Crystal record: PtTiGeSi (P4mm)

This crystal was built from PtNiGeSi (Pmm2; itself made from NiSi by substitution) by replacing Ni by Ti.

The geometry is from r2SCAN (our DFT code, 500 eV cutoff) under symmetry constraints. Single-point runs followed with the hybrid HSE06 (our DFT code). Values from PBEsol (our DFT code) follow a separate relaxation.

Computing times, on virtual CPUs of a shared AMD EPYC server
Method | k-points | One run
r2SCAN (our DFT code) | 11×11×7 | 32 s on 1 CPU
r2SCAN (GPAW) | 11×11×7 | not given
PBEsol (our DFT code) | 11×11×7 | 24 s on 1 CPU
r2SCAN+rVV10 (our DFT code) | 11×11×7 | 82 s on 1 CPU
TM (VASP) | 11×11×7 | not given
HSE06 (our DFT code) | 9×9×6 | 65 s on 2 CPUs
RPA@r2SCAN (VASP) | n/a | not given
PBEsol+DMFT (w2dynamics) | 16×16×10 | not given
One run is the wall time to compute the 4-atom cell from scratch, at fixed geometry with those k-points, plus any analysis of its bands, orbitals and charges, which differs between methods. The RPA's time for a cell covers about twenty starts of its program, on the primitive cell and several k-meshes, which count as one run. DMFT's k-points and times are for primitive cells, which can have fewer atoms, and one run covers its bands and all the iterations of its loop.

HSE06 tends to make a metal's bands too wide and its moments too large, so a GGA is often nearer to measurement. The density of states is a broadened average over interpolated bands, and can be 20% or more from the value at the Fermi level itself.

data_PtTiGeSi
_symmetry_space_group_name_H-M 'P4mm'
_symmetry_Int_Tables_number 99
_cell_length_a 3.428
_cell_length_b 3.428
_cell_length_c 5.214
_cell_angle_alpha 90
_cell_angle_beta 90
_cell_angle_gamma 90
loop_
_atom_site_label
_atom_site_fract_x
_atom_site_fract_y
_atom_site_fract_z
Si1 0.5 0.5 0.8598
Ti1 0 0 0.6483
Ge1 0 0 0.1373
Pt1 0.5 0.5 0.3547

At 0 K, PBEsol finds no imaginary vibration at the zone centre, though the machine-learned potential PET-OMat-S finds it unstable, with imaginary vibration in a supercell of 32 atoms (down to 46i cm⁻¹). The RPA's numerical error is about 5 meV per atom in a crystal with a clear gap and 15 in one without, or at times three times that, so it doesn't resolve smaller differences. In RPA@r2SCAN (VASP), at the r2SCAN geometry, this crystal's formation energy from the elements is −0.391 eV/atom.

Property | Method and value
Formation energy (eV/atom) | r2SCAN gives −0.430, PBEsol gives −0.520
Volume per atom (Å³) | r2SCAN gives 15.32, PBEsol gives 15.02
Bulk modulus (GPa) | PBEsol gives 158
Density of states at E_F (states/eV per atom) | r2SCAN gives 0.66, HSE06 gives 0.60, PBEsol gives 0.70
Shear modulus (GPa) | PBEsol gives 49
Highest phonon at Γ (cm⁻¹) | PBEsol gives 323

It has no band gap in r2SCAN. It has none in HSE06 either. The machine-learned potential PET-OMat-S disagrees on the shear modulus, giving 29 GPa. Dynamical mean-field theory (PBEsol+DMFT in w2dynamics; U = 3.7 eV and J = 0.57 eV on Ti d) describes the paramagnet at 600 K. Such results depend on U and J. The paramagnet is a Fermi liquid. It has a mass enhancement of 1.1 and no large unscreened d moment.